Computed properties of ScSbO4 (I-4)

This crystal was built from ScPO4 (I-4; itself made from AlAsO4 by substitution) by replacing P by Sb.

How was it computed?
PBEsol: plane-wave DFT (VASP), gave the structure
PBE0: hybrid DFT (our DFT code), at the PBEsol geometry
SevenNet-l3i5: machine-learned potential, relaxed for itself
r2SCAN: meta-GGA DFT (our DFT code), relaxed for itself

Computing times, on virtual CPUs of a shared Intel Xeon (Granite Rapids) server
Method | k-points | One run
PBEsol (VASP) | 7×7×7 | not given
r2SCAN (our DFT code) | 7×7×7 | 44 s on 1 CPU
PBE0 (our DFT code) | 4×4×4 | 3.7 min on 1 CPU
SevenNet-l3i5 | n/a | under 1 s on 1 CPU
One run is the wall time to compute the 6-atom cell from scratch, at fixed geometry with those k-points, plus any analysis of its bands, orbitals and charges, which differs between methods.

What does the calculation predict?
Property | PBEsol | PBE0 | SevenNet-l3i5 | r2SCAN
Band gap (eV) | 3.55 | 6.12 | n/a | 4.36
Formation energy (eV/atom) | −2.086 | n/a | −2.073 | −2.192
Volume per atom (Å³) | 26.28 | n/a | 27.19 | 26.62
Mean static permittivity | 4.7 | n/a | n/a | n/a
Bulk modulus (GPa) | 8 | n/a | 19 | 8
Harmonic-mean electron mass (m_e) | 1.553 | n/a | n/a | 1.295
Mean electronic permittivity | 2.43 | n/a | n/a | n/a
Shear modulus (GPa) | 5 | n/a | 10 | 5
Debye temperature from elasticity (K) | 167 | n/a | 228 | 165

In PBEsol the gap is direct; the valence edge is mainly O p; the conduction edge is mainly O p and Sb s. RevPBE+D3(BJ)-ATM in our DFT code disagrees on the volume per atom, giving 23.96 Å³.

What is known of its stability?
At 0 K, PBEsol finds no imaginary vibration at the zone centre.

Where are the atoms?
data_ScSbO4
_symmetry_space_group_name_H-M 'I-4'
_symmetry_Int_Tables_number 82
_cell_length_a 6.022
_cell_length_b 6.022
_cell_length_c 8.697
_cell_angle_alpha 90
_cell_angle_beta 90
_cell_angle_gamma 90
loop_
_atom_site_label
_atom_site_fract_x
_atom_site_fract_y
_atom_site_fract_z
O1 0.0783 0.7436 0.1268
Sb1 0 0.5 0.25
Sc1 0 0 0

Sc has 4 O at 1.96 Å; Sb has 4 O at 1.88 Å.